Relaxed structures: TiW2

Films of TiW2 with (100) faces were cut to different thicknesses. Each has the bulk's composition, and bare surfaces. The in-plane lattice was held at the bulk's, and all atoms relaxed.

The (100) surface of TiW2 (Fmmm), 4.8 Å film, relaxed in PBE (VASP):
9
Lattice="4.5263 0 0 -2.2632 6.756 0 0 0 16.1747" pbc="T T F"
Ti 2.263 0 6.522
W 0 2.557 6.752
W 2.263 4.199 6.752
Ti 0 0 8.087
W 2.263 2.004 8.087
W 0 4.752 8.087
W 0 2.557 9.422
W 2.263 4.199 9.422
Ti 2.263 0 9.653

The (100) surface of TiW2 (Fmmm), 6.3 Å film, relaxed in PBE (VASP):
12
Lattice="4.5263 0 0 -2.2632 6.756 0 0 0 17.762" pbc="T T F"
Ti 2.263 0 6.453
W 0 2.251 6.722
W 2.263 4.505 6.722
W 2.263 2.252 8.017
W 0 4.504 8.017
Ti 0 0 8.068
Ti 2.263 0 9.694
W 0 2.252 9.745
W 2.263 4.504 9.745
W 2.263 2.251 11.04
W 0 4.505 11.04
Ti 0 0 11.309

The (100) surface of TiW2 (Fmmm), 7.9 Å film, relaxed in PBE (VASP):
15
Lattice="4.5263 0 0 -2.2632 6.756 0 0 0 19.3494" pbc="T T F"
Ti 2.263 0 6.507
W 0 2.51 6.658
W 2.263 4.246 6.658
Ti 0 0 8.042
W 2.263 2.194 8.092
W 0 4.562 8.092
Ti 2.263 0 9.675
W 0 2.28 9.675
W 2.263 4.476 9.675
Ti 0 0 11.307
W 2.263 2.194 11.257
W 0 4.562 11.257
W 0 2.51 12.691
W 2.263 4.246 12.691
Ti 2.263 0 12.843

The (100) surface of TiW2 (Fmmm), 9.5 Å film, relaxed in PBE (VASP):
18
Lattice="4.5263 0 0 -2.2632 6.756 0 0 0 20.9368" pbc="T T F"
Ti 2.263 0 6.514
W 0 2.52 6.62
W 2.263 4.236 6.62
Ti 0 0 8.025
W 2.263 2.213 8.097
W 0 4.543 8.097
Ti 2.263 0 9.614
W 0 2.267 9.674
W 2.263 4.489 9.674
Ti 0 0 11.323
W 2.263 2.267 11.263
W 0 4.489 11.263
W 0 2.213 12.84
W 2.263 4.543 12.84
Ti 2.263 0 12.912
W 2.263 2.52 14.317
W 0 4.236 14.317
Ti 0 0 14.423
